Relaxed structures: Mg2SnS4

A uniaxial stress strained Mg2SnS4 along [010]. Positive strain is tensile. Indices refer to the conventional cell of the ordered crystal (Pnma). The atoms and the rest of the lattice relaxed, so that the only stress is the imposed one.

Mg2SnS4 (Pnma), relaxed in PBE (VASP):
{"group": "Pnma", "cell": {"a": 13.099, "b": 7.594, "c": 6.269}, "sites": [["Mg", "4a", 0, 0, 0], ["Mg", "4c", 0.2305, 0.75, 0.4995], ["S", "4c", 0.0754, 0.75, 0.7523], ["S", "4c", 0.0927, 0.25, 0.8058], ["S", "8d", 0.1683, 0.0042, 0.2417], ["Sn", "4c", 0.0898, 0.25, 0.4248]]}

Mg2SnS4 (Pnma), -1.2% uniaxial strain along [010], relaxed in PBE (VASP):
{"group": "Pnma", "cell": {"a": 13.158, "b": 7.503, "c": 6.279}, "sites": [["Mg", "4a", 0, 0, 0], ["Mg", "4c", 0.2309, 0.75, 0.5013], ["S", "4c", 0.0749, 0.75, 0.751], ["S", "4c", 0.0932, 0.25, 0.8057], ["S", "8d", 0.1683, 0.0026, 0.2414], ["Sn", "4c", 0.0897, 0.25, 0.4254]]}

Mg2SnS4 (Pnma), +1.2% uniaxial strain along [010], relaxed in PBE (VASP):
{"group": "Pnma", "cell": {"a": 13.041, "b": 7.685, "c": 6.259}, "sites": [["Mg", "4a", 0, 0, 0], ["Mg", "4c", 0.2301, 0.75, 0.4978], ["S", "4c", 0.076, 0.75, 0.7537], ["S", "4c", 0.0922, 0.25, 0.8059], ["S", "8d", 0.1683, 0.0058, 0.242], ["Sn", "4c", 0.0898, 0.25, 0.4241]]}

Mg2SnS4 (Pnma), +2.4% uniaxial strain along [010], relaxed in PBE (VASP):
{"group": "Pnma", "cell": {"a": 12.985, "b": 7.777, "c": 6.249}, "sites": [["Mg", "4a", 0, 0, 0], ["Mg", "4c", 0.2298, 0.75, 0.4964], ["S", "4c", 0.0766, 0.75, 0.7549], ["S", "4c", 0.0918, 0.25, 0.806], ["S", "8d", 0.1682, 0.0073, 0.2425], ["Sn", "4c", 0.0899, 0.25, 0.4235]]}

Mg2SnS4 (Pnma), +2.4% uniaxial strain along [010], other dimensions held, relaxed in PBE (VASP):
{"group": "Pnma", "cell": {"a": 13.099, "b": 7.777, "c": 6.269}, "sites": [["Mg", "4a", 0, 0, 0], ["Mg", "4c", 0.23, 0.75, 0.4977], ["S", "4c", 0.0757, 0.75, 0.7538], ["S", "4c", 0.0921, 0.25, 0.8061], ["S", "8d", 0.1678, 0.0076, 0.243], ["Sn", "4c", 0.0896, 0.25, 0.424]]}
